Relaxed structures: Ag2ZnSiS4

In Ag2ZnSiS4, a fraction x of the S atoms was replaced by Se. Every composition used one cell of 16 atoms with 8 of these sites, and the atoms and the lattice relaxed.

Ag2ZnSiS4 (Pc), relaxed in PBEsol:
{"group": "Pc", "cell": {"a": 6.369, "b": 6.519, "c": 10.025, "beta": 129.09}, "sites": [["Ag", "2a", 0.0006, 0.1501, 0.9993], ["Ag", "2a", 0.7668, 0.3246, 0.2527], ["S", "2a", 0.1753, 0.3392, 0.2755], ["S", "2a", 0.3871, 0.1301, 0.9955], ["S", "2a", 0.5966, 0.3181, 0.7309], ["S", "2a", 0.8482, 0.1965, 0.5157], ["Si", "2a", 0.5012, 0.1823, 0.5043], ["Zn", "2a", 0.2587, 0.3158, 0.7583]]}

Ag4Zn2Si2Se5S3 (P1), relaxed in r2SCAN:
16
Lattice="6.5982 0.0072 -0.0467 0.0074 6.7852 0.0296 -6.5921 0.0281 8.2211" pbc="T T T"
Si 3.334 5.586 0.026
S 5.472 5.495 0.154
Se 2.431 4.625 1.884
Ag 3.303 2.061 2.046
Zn -0.032 4.675 2.086
Se -0.669 2.291 2.208
Ag 3.28 5.939 4.029
Si 0.032 1.267 4.127
Se -0.681 5.887 4.097
S 2.167 1.432 4.241
Se -0.877 2.185 6.004
Zn -3.335 2.106 6.24
Ag 0.069 4.67 6.333
Se -3.929 4.521 6.357
S -3.946 0.867 8.126
Ag -6.478 0.959 8.199

Ag4Zn2Si2Se7S (P1), relaxed in r2SCAN:
16
Lattice="6.6835 0.0159 -0.0243 0.0164 6.8847 -0.0128 -6.6492 -0.031 8.2821" pbc="T T T"
Si 3.387 5.635 0.033
S 5.531 5.515 0.156
Se 2.453 4.719 1.898
Ag 3.462 2.268 2.049
Zn -0.023 4.721 2.086
Se -0.624 2.312 2.202
Si 0.009 1.265 4.138
Se -0.678 5.966 4.089
Se 2.29 1.375 4.226
Ag -3.319 5.82 4.17
Se -0.848 2.22 6.03
Zn -3.3 2.14 6.276
Ag 0.089 4.75 6.328
Se -3.978 4.518 6.431
Ag 0.014 0.851 8.149
Se -4.025 0.881 8.23

Ag2ZnSiSe4 (Pc), relaxed in r2SCAN:
{"group": "Pc", "cell": {"a": 6.745, "b": 6.911, "c": 10.664, "beta": 128.86}, "sites": [["Ag", "2a", 0.7652, 0.3241, 0.2502], ["Ag", "2a", 0.9981, 0.149, 0.0006], ["Se", "2a", 0.1761, 0.341, 0.2755], ["Se", "2a", 0.3858, 0.132, 0.9954], ["Se", "2a", 0.5976, 0.3183, 0.732], ["Se", "2a", 0.8511, 0.1999, 0.5149], ["Si", "2a", 0.5019, 0.1826, 0.5046], ["Zn", "2a", 0.2591, 0.3135, 0.7589]]}
